Relaxed structures: HfSnS4

In HfSnS4, a fraction x of the S atoms was replaced by Se. Every composition used one cell of 12 atoms with 8 of these sites, and the atoms and the lattice relaxed.

HfSnS4 (Pc), relaxed in PBEsol (VASP):
{"group": "Pc", "cell": {"a": 5.956, "b": 6.29, "c": 6.349, "beta": 93.0}, "sites": [["Hf", "2a", 0.2933, 0.2882, 0.7553], ["S", "2a", 0.1058, 0.3817, 0.3828], ["S", "2a", 0.3907, 0.0607, 0.0728], ["S", "2a", 0.5573, 0.4655, 0.4949], ["S", "2a", 0.8899, 0.1483, 0.8222], ["Sn", "2a", 0.763, 0.2225, 0.198]]}

HfSnSe4 (Pc), relaxed in PBEsol (VASP):
{"group": "Pc", "cell": {"a": 6.106, "b": 6.68, "c": 6.787, "beta": 92.33}, "sites": [["Hf", "2a", 0.3002, 0.2837, 0.7584], ["Se", "2a", 0.1165, 0.3863, 0.3914], ["Se", "2a", 0.3761, 0.0633, 0.077], ["Se", "2a", 0.5585, 0.4639, 0.4965], ["Se", "2a", 0.8803, 0.1577, 0.8101], ["Sn", "2a", 0.7685, 0.2179, 0.1926]]}
